Relaxed structures: CaSn2S3

A uniaxial stress strained CaSn2S3 along [100]. Positive strain is tensile. Indices refer to the conventional cell of the ordered crystal (I4/mmm). On the cubic axes of the simpler crystal in which Ca and Sn aren't told apart, [100] is of the type <110>. The atoms and the rest of the lattice relaxed, so that the only stress is the imposed one.

CaSn2S3 (I4/mmm), relaxed in vdW-DF3-opt2 (Quantum ESPRESSO):
{"group": "I4/mmm", "cell": {"a": 4.069, "c": 17.343}, "sites": [["Ca", "2a", 0, 0, 0], ["S", "2b", 0, 0, 0.5], ["S", "4e", 0, 0, 0.1628], ["Sn", "4e", 0, 0, 0.3355]]}

CaSn2S3 (I4/mmm), +0.5% uniaxial strain along [100], relaxed in PBEsol (our DFT code):
{"group": "Immm", "cell": {"a": 4.029, "b": 4.06, "c": 17.21}, "sites": [["Ca", "2a", 0, 0, 0], ["S", "2c", 0, 0, 0.5], ["S", "4i", 0, 0, 0.1636], ["Sn", "4i", 0, 0, 0.3352]]}

CaSn2S3 (I4/mmm), +0.5% uniaxial strain along [100], relaxed in vdW-DF3-opt2 (Quantum ESPRESSO):
{"group": "Immm", "cell": {"a": 4.059, "b": 4.09, "c": 17.338}, "sites": [["Ca", "2a", 0, 0, 0], ["S", "2c", 0, 0, 0.5], ["S", "4i", 0, 0, 0.1628], ["Sn", "4i", 0, 0, 0.3354]]}

CaSn2S3 (I4/mmm), +0.5% uniaxial strain along [100], relaxed in r2SCAN (GPAW):
{"group": "Immm", "cell": {"a": 4.074, "b": 4.104, "c": 17.409}, "sites": [["Ca", "2a", 0, 0, 0], ["S", "2c", 0, 0, 0.5], ["S", "4i", 0, 0, 0.1629], ["Sn", "4i", 0, 0, 0.3356]]}

CaSn2S3 (I4/mmm), +0.5% uniaxial strain along [100], relaxed in HSE06 (our DFT code):
{"group": "Immm", "cell": {"a": 4.08, "b": 4.11, "c": 17.43}, "sites": [["Ca", "2a", 0, 0, 0], ["S", "2c", 0, 0, 0.5], ["S", "4i", 0, 0, 0.162], ["Sn", "4i", 0, 0, 0.3361]]}

CaSn2S3 (I4/mmm), +1% uniaxial strain along [100], relaxed in PBEsol (our DFT code):
{"group": "Immm", "cell": {"a": 4.019, "b": 4.08, "c": 17.205}, "sites": [["Ca", "2a", 0, 0, 0], ["S", "2c", 0, 0, 0.5], ["S", "4i", 0, 0, 0.1636], ["Sn", "4i", 0, 0, 0.3352]]}

CaSn2S3 (I4/mmm), +1% uniaxial strain along [100], relaxed in vdW-DF3-opt2 (Quantum ESPRESSO):
{"group": "Immm", "cell": {"a": 4.048, "b": 4.11, "c": 17.332}, "sites": [["Ca", "2a", 0, 0, 0], ["S", "2c", 0, 0, 0.5], ["S", "4i", 0, 0, 0.1628], ["Sn", "4i", 0, 0, 0.3354]]}

CaSn2S3 (I4/mmm), +1% uniaxial strain along [100], relaxed in r2SCAN (GPAW):
{"group": "Immm", "cell": {"a": 4.064, "b": 4.125, "c": 17.403}, "sites": [["Ca", "2a", 0, 0, 0], ["S", "2c", 0, 0, 0.5], ["S", "4i", 0, 0, 0.1629], ["Sn", "4i", 0, 0, 0.3356]]}

CaSn2S3 (I4/mmm), +1% uniaxial strain along [100], relaxed in HSE06 (our DFT code):
{"group": "Immm", "cell": {"a": 4.07, "b": 4.13, "c": 17.422}, "sites": [["Ca", "2a", 0, 0, 0], ["S", "2c", 0, 0, 0.5], ["S", "4i", 0, 0, 0.162], ["Sn", "4i", 0, 0, 0.3361]]}

CaSn2S3 (I4/mmm), +1.5% uniaxial strain along [100], relaxed in PBEsol (our DFT code):
{"group": "Immm", "cell": {"a": 4.008, "b": 4.101, "c": 17.199}, "sites": [["Ca", "2a", 0, 0, 0], ["S", "2c", 0, 0, 0.5], ["S", "4i", 0, 0, 0.1636], ["Sn", "4i", 0, 0, 0.3352]]}

CaSn2S3 (I4/mmm), +1.5% uniaxial strain along [100], relaxed in LDA (GPAW):
{"group": "Immm", "cell": {"a": 3.965, "b": 4.058, "c": 17.021}, "sites": [["Ca", "2a", 0, 0, 0], ["S", "2c", 0, 0, 0.5], ["S", "4i", 0, 0, 0.1638], ["Sn", "4i", 0, 0, 0.3352]]}

CaSn2S3 (I4/mmm), +1.5% uniaxial strain along [100], relaxed in vdW-DF3-opt2 (Quantum ESPRESSO):
{"group": "Immm", "cell": {"a": 4.038, "b": 4.13, "c": 17.326}, "sites": [["Ca", "2a", 0, 0, 0], ["S", "2c", 0, 0, 0.5], ["S", "4i", 0, 0, 0.1628], ["Sn", "4i", 0, 0, 0.3354]]}

CaSn2S3 (I4/mmm), +1.5% uniaxial strain along [100], relaxed in r2SCAN (GPAW):
{"group": "Immm", "cell": {"a": 4.054, "b": 4.145, "c": 17.395}, "sites": [["Ca", "2a", 0, 0, 0], ["S", "2c", 0, 0, 0.5], ["S", "4i", 0, 0, 0.1629], ["Sn", "4i", 0, 0, 0.3356]]}

CaSn2S3 (I4/mmm), +1.5% uniaxial strain along [100], relaxed in HSE06 (our DFT code):
{"group": "Immm", "cell": {"a": 4.061, "b": 4.151, "c": 17.414}, "sites": [["Ca", "2a", 0, 0, 0], ["S", "2c", 0, 0, 0.5], ["S", "4i", 0, 0, 0.162], ["Sn", "4i", 0, 0, 0.3361]]}

CaSn2S3 (I4/mmm), +1.5% uniaxial strain along [100], other dimensions held, relaxed in PBEsol (our DFT code):
{"group": "Immm", "cell": {"a": 4.04, "b": 4.101, "c": 17.216}, "sites": [["Ca", "2a", 0, 0, 0], ["S", "2c", 0, 0, 0.5], ["S", "4i", 0, 0, 0.1635], ["Sn", "4i", 0, 0, 0.3353]]}

CaSn2S3 (I4/mmm), +1.5% uniaxial strain along [100], other dimensions held, relaxed in vdW-DF3-opt2 (Quantum ESPRESSO):
{"group": "Immm", "cell": {"a": 4.069, "b": 4.13, "c": 17.343}, "sites": [["Ca", "2a", 0, 0, 0], ["S", "2c", 0, 0, 0.5], ["S", "4i", 0, 0, 0.1627], ["Sn", "4i", 0, 0, 0.3355]]}

CaSn2S3 (I4/mmm), +1.5% uniaxial strain along [100], other dimensions held, relaxed in r2SCAN (GPAW):
{"group": "Immm", "cell": {"a": 4.084, "b": 4.145, "c": 17.416}, "sites": [["Ca", "2a", 0, 0, 0], ["S", "2c", 0, 0, 0.5], ["S", "4i", 0, 0, 0.1628], ["Sn", "4i", 0, 0, 0.3357]]}

CaSn2S3 (I4/mmm), +1.5% uniaxial strain along [100], other dimensions held, relaxed in HSE06 (our DFT code):
{"group": "Immm", "cell": {"a": 4.09, "b": 4.151, "c": 17.44}, "sites": [["Ca", "2a", 0, 0, 0], ["S", "2c", 0, 0, 0.5], ["S", "4i", 0, 0, 0.1619], ["Sn", "4i", 0, 0, 0.3362]]}
